Crystal record: CaSnS2 (P4/mmm)

CaSnS2 was built from SnSe (Fm-3m) by replacing 50% of the Sn by Ca in an ordered pattern, then replacing Se by S.

We optimised the atoms and lattice with plane-wave r2SCAN in our DFT code, keeping the symmetry. We then ran RPA@r2SCAN (VASP) on the result. For comparison we relaxed it with PBEsol (our DFT code) and the machine-learned potential SevenNet-l3i5.

Computing times, on virtual CPUs of a shared AMD EPYC server
Method | k-points | One run
r2SCAN (our DFT code) | 7×7×5 | 20 s on 1 CPU
r2SCAN (GPAW) | 7×7×5 | not given
PBEsol (our DFT code) | 7×7×5 | 17 s on 1 CPU
OFR2 (VASP) | 7×7×5 | not given
SCAN (VASP) | 7×7×5 | not given
HISS (our DFT code) | 4×4×3 | 25 s on 1 CPU
RPA@r2SCAN (VASP) | n/a | not given
SevenNet-l3i5 | n/a | under 1 s on 1 CPU
One run is the wall time to compute the 4-atom cell from scratch, at fixed geometry with those k-points, plus any analysis of its bands, orbitals and charges, which differs between methods. Semilocal runs correct the energies, forces and stresses of HISS (our DFT code) for a coarse k-mesh, and a single run's time leaves them out. The RPA's time for a cell covers about twenty starts of its program, on the primitive cell and several k-meshes, which count as one run.

The formation energy's elemental references include the S8 molecule. The RPA's numerical error is about 5 meV per atom in a crystal with a clear gap and 15 in one without, or at times three times that, so it doesn't resolve smaller differences.

The crystal is tetragonal (P4/mmm). Its primitive cell in POSCAR format:
CaSnS2
1.0
0 -2.8798 -2.8798
0 2.8798 -2.8798
5.7546 0 0
S Ca Sn
2 1 1
Direct
0 0 0.5
0.5 0.5 0
0 0 0
0.5 0.5 0.5

Ca has 6 S at 2.88 Å; Sn has 6 S at 2.88 Å.

Property | r2SCAN | PBEsol | RPA@r2SCAN | SevenNet-l3i5
Formation energy (eV/atom) | −1.449 | −1.352 | −1.494 | −1.263
Volume per atom (Å³) | 23.86 | 23.09 | n/a | 24.12
Bulk modulus (GPa) | n/a | 62 | n/a | 48
Shear modulus (GPa) | n/a | 33 | n/a | 25
Debye temperature from elasticity (K) | n/a | 335 | n/a | 294
Highest TO phonon at Γ (cm⁻¹) | 226 | 229 | n/a | 203

It has no band gap in r2SCAN.

At 0 K, r2SCAN finds it unstable, with imaginary vibration at the zone centre (down to 65i cm⁻¹), though PBEsol finds no imaginary vibration at the zone centre.